Relaxed structures: CaCd2ZnSe4

Hydrostatic pressure was applied to CaCd2ZnSe4. The atoms and the lattice relaxed at each pressure.

CaCd2ZnSe4 (R3m), relaxed in HSE06 (our DFT code):
{"group": "R3m", "cell": {"a": 4.32, "c": 43.049}, "sites": [["Ca", "3a", 0, 0, 0.2528], ["Cd", "3a", 0, 0, 0.4974], ["Cd", "3a", 0, 0, 0.7479], ["Se", "3a", 0, 0, 0.0604], ["Se", "3a", 0, 0, 0.3198], ["Se", "3a", 0, 0, 0.5589], ["Se", "3a", 0, 0, 0.8095], ["Zn", "3a", 0, 0, 0.0033]]}

CaCd2ZnSe4 (R3m), relaxed in rev-vdW-DF2 (VASP):
{"group": "R3m", "cell": {"a": 4.317, "c": 43.04}, "sites": [["Ca", "3a", 0, 0, 0.7469], ["Cd", "3a", 0, 0, 0.2522], ["Cd", "3a", 0, 0, 0.5023], ["Se", "3a", 0, 0, 0.1904], ["Se", "3a", 0, 0, 0.4406], ["Se", "3a", 0, 0, 0.6803], ["Se", "3a", 0, 0, 0.94], ["Zn", "3a", 0, 0, 0.9972]]}

CaCd2ZnSe4 (R3m), relaxed in MS0 (VASP):
{"group": "R3m", "cell": {"a": 4.32, "c": 43.034}, "sites": [["Ca", "3a", 0, 0, 0.7469], ["Cd", "3a", 0, 0, 0.2522], ["Cd", "3a", 0, 0, 0.5026], ["Se", "3a", 0, 0, 0.1905], ["Se", "3a", 0, 0, 0.4413], ["Se", "3a", 0, 0, 0.6798], ["Se", "3a", 0, 0, 0.9399], ["Zn", "3a", 0, 0, 0.9969]]}

CaCd2ZnSe4 (R3m), at 1 GPa, relaxed in HSE06 (our DFT code):
{"group": "R3m", "cell": {"a": 4.287, "c": 42.808}, "sites": [["Ca", "3a", 0, 0, 0.747], ["Cd", "3a", 0, 0, 0.2521], ["Cd", "3a", 0, 0, 0.5026], ["Se", "3a", 0, 0, 0.1905], ["Se", "3a", 0, 0, 0.4411], ["Se", "3a", 0, 0, 0.6802], ["Se", "3a", 0, 0, 0.9397], ["Zn", "3a", 0, 0, 0.9968]]}

CaCd2ZnSe4 (R3m), at 1 GPa, relaxed in PBEsol (our DFT code):
{"group": "R3m", "cell": {"a": 4.234, "c": 42.452}, "sites": [["Ca", "3a", 0, 0, 0.7466], ["Cd", "3a", 0, 0, 0.2522], ["Cd", "3a", 0, 0, 0.5025], ["Se", "3a", 0, 0, 0.1907], ["Se", "3a", 0, 0, 0.4412], ["Se", "3a", 0, 0, 0.6798], ["Se", "3a", 0, 0, 0.94], ["Zn", "3a", 0, 0, 0.997]]}

CaCd2ZnSe4 (R3m), at 1 GPa, relaxed in r2SCAN (our DFT code):
{"group": "R3m", "cell": {"a": 4.272, "c": 42.747}, "sites": [["Ca", "3a", 0, 0, 0.7467], ["Cd", "3a", 0, 0, 0.2522], ["Cd", "3a", 0, 0, 0.5025], ["Se", "3a", 0, 0, 0.1907], ["Se", "3a", 0, 0, 0.4411], ["Se", "3a", 0, 0, 0.6799], ["Se", "3a", 0, 0, 0.94], ["Zn", "3a", 0, 0, 0.9969]]}

CaCd2ZnSe4 (R3m), at 1 GPa, relaxed in rev-vdW-DF2 (VASP):
{"group": "R3m", "cell": {"a": 4.283, "c": 42.8}, "sites": [["Ca", "3a", 0, 0, 0.2533], ["Cd", "3a", 0, 0, 0.4978], ["Cd", "3a", 0, 0, 0.7478], ["Se", "3a", 0, 0, 0.0599], ["Se", "3a", 0, 0, 0.3197], ["Se", "3a", 0, 0, 0.5594], ["Se", "3a", 0, 0, 0.8095], ["Zn", "3a", 0, 0, 0.0027]]}

CaCd2ZnSe4 (R3m), at 1 GPa, relaxed in MS0 (VASP):
{"group": "R3m", "cell": {"a": 4.288, "c": 42.792}, "sites": [["Ca", "3a", 0, 0, 0.2533], ["Cd", "3a", 0, 0, 0.4973], ["Cd", "3a", 0, 0, 0.7478], ["Se", "3a", 0, 0, 0.0601], ["Se", "3a", 0, 0, 0.3204], ["Se", "3a", 0, 0, 0.5586], ["Se", "3a", 0, 0, 0.8093], ["Zn", "3a", 0, 0, 0.0032]]}

CaCd2ZnSe4 (R3m), at 2 GPa, relaxed in HSE06 (our DFT code):
{"group": "R3m", "cell": {"a": 4.257, "c": 42.594}, "sites": [["Ca", "3a", 0, 0, 0.7468], ["Cd", "3a", 0, 0, 0.2521], ["Cd", "3a", 0, 0, 0.5025], ["Se", "3a", 0, 0, 0.1906], ["Se", "3a", 0, 0, 0.4411], ["Se", "3a", 0, 0, 0.6801], ["Se", "3a", 0, 0, 0.9399], ["Zn", "3a", 0, 0, 0.997]]}

CaCd2ZnSe4 (R3m), at 2 GPa, relaxed in PBEsol (our DFT code):
{"group": "R3m", "cell": {"a": 4.204, "c": 42.25}, "sites": [["Ca", "3a", 0, 0, 0.7464], ["Cd", "3a", 0, 0, 0.2522], ["Cd", "3a", 0, 0, 0.5025], ["Se", "3a", 0, 0, 0.1907], ["Se", "3a", 0, 0, 0.4412], ["Se", "3a", 0, 0, 0.6798], ["Se", "3a", 0, 0, 0.9401], ["Zn", "3a", 0, 0, 0.9971]]}

CaCd2ZnSe4 (R3m), at 2 GPa, relaxed in r2SCAN (our DFT code):
{"group": "R3m", "cell": {"a": 4.242, "c": 42.543}, "sites": [["Ca", "3a", 0, 0, 0.7465], ["Cd", "3a", 0, 0, 0.2522], ["Cd", "3a", 0, 0, 0.5024], ["Se", "3a", 0, 0, 0.1907], ["Se", "3a", 0, 0, 0.4411], ["Se", "3a", 0, 0, 0.6799], ["Se", "3a", 0, 0, 0.9402], ["Zn", "3a", 0, 0, 0.997]]}

CaCd2ZnSe4 (R3m), at 2 GPa, relaxed in rev-vdW-DF2 (VASP):
{"group": "R3m", "cell": {"a": 4.252, "c": 42.586}, "sites": [["Ca", "3a", 0, 0, 0.2535], ["Cd", "3a", 0, 0, 0.4978], ["Cd", "3a", 0, 0, 0.7478], ["Se", "3a", 0, 0, 0.0597], ["Se", "3a", 0, 0, 0.3198], ["Se", "3a", 0, 0, 0.5594], ["Se", "3a", 0, 0, 0.8094], ["Zn", "3a", 0, 0, 0.0026]]}

CaCd2ZnSe4 (R3m), at 2 GPa, relaxed in MS0 (VASP):
{"group": "R3m", "cell": {"a": 4.257, "c": 42.574}, "sites": [["Ca", "3a", 0, 0, 0.7465], ["Cd", "3a", 0, 0, 0.2522], ["Cd", "3a", 0, 0, 0.5026], ["Se", "3a", 0, 0, 0.1907], ["Se", "3a", 0, 0, 0.4414], ["Se", "3a", 0, 0, 0.6796], ["Se", "3a", 0, 0, 0.94], ["Zn", "3a", 0, 0, 0.997]]}

CaCd2ZnSe4 (R3m), at 4 GPa, relaxed in HSE06 (our DFT code):
{"group": "R3m", "cell": {"a": 4.203, "c": 42.226}, "sites": [["Ca", "3a", 0, 0, 0.7464], ["Cd", "3a", 0, 0, 0.2521], ["Cd", "3a", 0, 0, 0.5024], ["Se", "3a", 0, 0, 0.1907], ["Se", "3a", 0, 0, 0.4411], ["Se", "3a", 0, 0, 0.6801], ["Se", "3a", 0, 0, 0.9401], ["Zn", "3a", 0, 0, 0.9972]]}

CaCd2ZnSe4 (R3m), at 4 GPa, relaxed in PBEsol (our DFT code):
{"group": "R3m", "cell": {"a": 4.152, "c": 41.906}, "sites": [["Ca", "3a", 0, 0, 0.746], ["Cd", "3a", 0, 0, 0.2521], ["Cd", "3a", 0, 0, 0.5023], ["Se", "3a", 0, 0, 0.1909], ["Se", "3a", 0, 0, 0.4412], ["Se", "3a", 0, 0, 0.6797], ["Se", "3a", 0, 0, 0.9404], ["Zn", "3a", 0, 0, 0.9974]]}

CaCd2ZnSe4 (R3m), at 4 GPa, relaxed in r2SCAN (our DFT code):
{"group": "R3m", "cell": {"a": 4.189, "c": 42.197}, "sites": [["Ca", "3a", 0, 0, 0.7461], ["Cd", "3a", 0, 0, 0.2522], ["Cd", "3a", 0, 0, 0.5022], ["Se", "3a", 0, 0, 0.1908], ["Se", "3a", 0, 0, 0.4411], ["Se", "3a", 0, 0, 0.6799], ["Se", "3a", 0, 0, 0.9404], ["Zn", "3a", 0, 0, 0.9973]]}

CaCd2ZnSe4 (R3m), at 4 GPa, relaxed in rev-vdW-DF2 (VASP):
{"group": "R3m", "cell": {"a": 4.196, "c": 42.223}, "sites": [["Ca", "3a", 0, 0, 0.2539], ["Cd", "3a", 0, 0, 0.498], ["Cd", "3a", 0, 0, 0.7478], ["Se", "3a", 0, 0, 0.0594], ["Se", "3a", 0, 0, 0.3198], ["Se", "3a", 0, 0, 0.5594], ["Se", "3a", 0, 0, 0.8093], ["Zn", "3a", 0, 0, 0.0023]]}

CaCd2ZnSe4 (R3m), at 4 GPa, relaxed in MS0 (VASP):
{"group": "R3m", "cell": {"a": 4.204, "c": 42.228}, "sites": [["Ca", "3a", 0, 0, 0.2538], ["Cd", "3a", 0, 0, 0.4974], ["Cd", "3a", 0, 0, 0.7479], ["Se", "3a", 0, 0, 0.0598], ["Se", "3a", 0, 0, 0.3205], ["Se", "3a", 0, 0, 0.5585], ["Se", "3a", 0, 0, 0.8092], ["Zn", "3a", 0, 0, 0.0029]]}

CaCd2ZnSe4 (R3m), at 4 GPa, relaxed in LDA (CP2K):
{"group": "R3m", "cell": {"a": 4.128, "c": 41.601}, "sites": [["Ca", "3a", 0, 0, 0.2541], ["Cd", "3a", 0, 0, 0.4978], ["Cd", "3a", 0, 0, 0.7478], ["Se", "3a", 0, 0, 0.0594], ["Se", "3a", 0, 0, 0.3203], ["Se", "3a", 0, 0, 0.5591], ["Se", "3a", 0, 0, 0.8092], ["Zn", "3a", 0, 0, 0.0023]]}
